Computed properties of YAu4In (Cmmm)

The starting structure is a calculated one from the Alexandria database (agm005790859).

Method
Structure relaxed by r2SCAN in our DFT code. Relaxed separately: PBEsol (our DFT code).

Computing times, on virtual CPUs of a shared AMD EPYC server
Method | k-points | One run
r2SCAN (our DFT code) | 8×8×7 | 52 s on 1 CPU
PBEsol (our DFT code) | 8×8×7 | 38 s on 1 CPU
r2SCAN+SOC (our DFT code) | 8×8×7 | 58 s on 2 CPUs
HSE06 (our DFT code) | 7×7×6 | 38 s on 6 CPUs
HSE03 (our DFT code) | 7×7×6 | 38 s on 6 CPUs
One run is the wall time to compute the 6-atom cell from scratch, at fixed geometry with those k-points, plus any analysis of its bands, orbitals and charges, which differs between methods.

The plasma energy is the unscreened one, from the bands' slopes on the Fermi surface, which was sampled on a fine grid of its own, and not on the k-mesh. It is not the plasmon's energy, which is shifted by transitions between bands. Among metals that have been measured, Drude fits to optical data mostly come within 10% of such values for simple and noble metals. They are up to about 40% lower for transition metals and their compounds, and lower still for strongly correlated ones. The mean over directions is a root mean square. Spin-orbit coupling can matter with Au: in tests on metals with 5d elements, it lowered the plasma energy by 5% typically and 17% at most. The resistivity is only the part that phonons cause in a perfect, ordered crystal, by the Boltzmann equation with harmonic phonons and no thermal expansion. In tests, half of 74 compounds measured 1.1 to 2 times r2SCAN's value, or 1.2 to 2.1 times PBEsol's, in part from their defects. A quarter measured more, carbides often several times as much, and a few about a third less than was computed. Spin-orbit coupling is left out, and can matter with Au: in tests with Ta, W, Re, Ir and Pt, leaving it out put the resistivity 4 to 36% low. The mean over directions is the inverse of the mean conductivity, and is near a polycrystal's value.

Structure
data_YAu4In
_symmetry_space_group_name_H-M 'Cmmm'
_symmetry_Int_Tables_number 65
_cell_length_a 5.12
_cell_length_b 9.098
_cell_length_c 5.092
_cell_angle_alpha 90
_cell_angle_beta 90
_cell_angle_gamma 90
loop_
_atom_site_label
_atom_site_fract_x
_atom_site_fract_y
_atom_site_fract_z
Y1 0 0 0
In1 0 0.5 0.5
Au1 0 0.333 0
Au2 0 0.1711 0.5

Properties
Property | Method and value
Formation energy (eV/atom) | r2SCAN gives −0.573, PBEsol gives −0.542
Volume per atom (Å³) | r2SCAN gives 19.77, PBEsol gives 19.19
Resistivity from phonons at 300 K (mean over directions), in μΩ cm | r2SCAN gives 23.0, PBEsol gives 20.8
Drude plasma energy (mean over directions), in eV | r2SCAN gives 5.00, PBEsol gives 4.90

It has no band gap in r2SCAN. It has none in HSE06 or HSE03 either. Local-orbital BLYP in the program SIESTA disagrees on the volume per atom, giving 21.45 Å³.

Stability
At 0 K, r2SCAN finds no imaginary vibration in a supercell of 48 atoms.